Relaxed structures: In5P3AsSb

In In5P3AsSb, every In atom was replaced by B, Al or Ga. Each began in the structure of In5P3AsSb, and the atoms and the lattice relaxed within its symmetry.

In5P3AsSb (R3m), relaxed in r2SCAN:
{"group": "R3m", "cell": {"a": 4.293, "c": 52.769}, "sites": [["As", "3a", 0, 0, 0.6534], ["In", "3a", 0, 0, 0.0037], ["In", "3a", 0, 0, 0.1947], ["In", "3a", 0, 0, 0.4007], ["In", "3a", 0, 0, 0.6036], ["In", "3a", 0, 0, 0.7977], ["P", "3a", 0, 0, 0.0523], ["P", "3a", 0, 0, 0.4493], ["P", "3a", 0, 0, 0.8463], ["Sb", "3a", 0, 0, 0.2483]]}

In5P3AsSb (R3m), relaxed in PBEsol:
{"group": "R3m", "cell": {"a": 4.271, "c": 52.541}, "sites": [["As", "3a", 0, 0, 0.6534], ["In", "3a", 0, 0, 0.0039], ["In", "3a", 0, 0, 0.1945], ["In", "3a", 0, 0, 0.4007], ["In", "3a", 0, 0, 0.6037], ["In", "3a", 0, 0, 0.7976], ["P", "3a", 0, 0, 0.0524], ["P", "3a", 0, 0, 0.4493], ["P", "3a", 0, 0, 0.8463], ["Sb", "3a", 0, 0, 0.2481]]}

In5P3AsSb (R3m), relaxed in r2SCAN+D4:
{"group": "R3m", "cell": {"a": 4.278, "c": 52.592}, "sites": [["As", "3a", 0, 0, 0.6534], ["In", "3a", 0, 0, 0.0037], ["In", "3a", 0, 0, 0.1947], ["In", "3a", 0, 0, 0.4007], ["In", "3a", 0, 0, 0.6036], ["In", "3a", 0, 0, 0.7977], ["P", "3a", 0, 0, 0.0523], ["P", "3a", 0, 0, 0.4493], ["P", "3a", 0, 0, 0.8463], ["Sb", "3a", 0, 0, 0.2482]]}

B5P3AsSb (R3m), relaxed in PBEsol:
{"group": "R3m", "cell": {"a": 3.336, "c": 40.942}, "sites": [["As", "3a", 0, 0, 0.654], ["B", "3a", 0, 0, 0.0046], ["B", "3a", 0, 0, 0.1934], ["B", "3a", 0, 0, 0.4008], ["B", "3a", 0, 0, 0.6046], ["B", "3a", 0, 0, 0.7973], ["P", "3a", 0, 0, 0.0521], ["P", "3a", 0, 0, 0.4487], ["P", "3a", 0, 0, 0.8453], ["Sb", "3a", 0, 0, 0.2491]]}

Al5P3AsSb (R3m), relaxed in PBEsol:
{"group": "R3m", "cell": {"a": 3.988, "c": 49.016}, "sites": [["Al", "3a", 0, 0, 0.0041], ["Al", "3a", 0, 0, 0.1941], ["Al", "3a", 0, 0, 0.4008], ["Al", "3a", 0, 0, 0.6039], ["Al", "3a", 0, 0, 0.7975], ["As", "3a", 0, 0, 0.6539], ["P", "3a", 0, 0, 0.0525], ["P", "3a", 0, 0, 0.4492], ["P", "3a", 0, 0, 0.8459], ["Sb", "3a", 0, 0, 0.248]]}

Ga5P3AsSb (R3m), relaxed in PBEsol:
{"group": "R3m", "cell": {"a": 3.973, "c": 48.727}, "sites": [["As", "3a", 0, 0, 0.3463], ["Ga", "3a", 0, 0, 0.2026], ["Ga", "3a", 0, 0, 0.3961], ["Ga", "3a", 0, 0, 0.5992], ["Ga", "3a", 0, 0, 0.8059], ["Ga", "3a", 0, 0, 0.9959], ["P", "3a", 0, 0, 0.154], ["P", "3a", 0, 0, 0.5508], ["P", "3a", 0, 0, 0.9475], ["Sb", "3a", 0, 0, 0.7517]]}

Ga5P3AsSb (R3m), relaxed in r2SCAN+D4:
{"group": "R3m", "cell": {"a": 3.965, "c": 48.665}, "sites": [["As", "3a", 0, 0, 0.3465], ["Ga", "3a", 0, 0, 0.2024], ["Ga", "3a", 0, 0, 0.3963], ["Ga", "3a", 0, 0, 0.5993], ["Ga", "3a", 0, 0, 0.8054], ["Ga", "3a", 0, 0, 0.9962], ["P", "3a", 0, 0, 0.1539], ["P", "3a", 0, 0, 0.5508], ["P", "3a", 0, 0, 0.9478], ["Sb", "3a", 0, 0, 0.7514]]}

Ga5P3AsSb (R3m), held on the lattice of In5P3AsSb, relaxed in r2SCAN:
{"group": "R3m", "cell": {"a": 4.293, "c": 52.784}, "sites": [["As", "3a", 0, 0, 0.6537], ["Ga", "3a", 0, 0, 0.0041], ["Ga", "3a", 0, 0, 0.1943], ["Ga", "3a", 0, 0, 0.4008], ["Ga", "3a", 0, 0, 0.6038], ["Ga", "3a", 0, 0, 0.7975], ["P", "3a", 0, 0, 0.0519], ["P", "3a", 0, 0, 0.4486], ["P", "3a", 0, 0, 0.8455], ["Sb", "3a", 0, 0, 0.2499]]}

Ga5P3AsSb (R3m), held on the lattice of In5P3AsSb, relaxed in PBEsol:
{"group": "R3m", "cell": {"a": 4.271, "c": 52.541}, "sites": [["As", "3a", 0, 0, 0.6539], ["Ga", "3a", 0, 0, 0.0043], ["Ga", "3a", 0, 0, 0.1938], ["Ga", "3a", 0, 0, 0.4009], ["Ga", "3a", 0, 0, 0.6041], ["Ga", "3a", 0, 0, 0.7972], ["P", "3a", 0, 0, 0.0521], ["P", "3a", 0, 0, 0.4487], ["P", "3a", 0, 0, 0.8454], ["Sb", "3a", 0, 0, 0.2496]]}
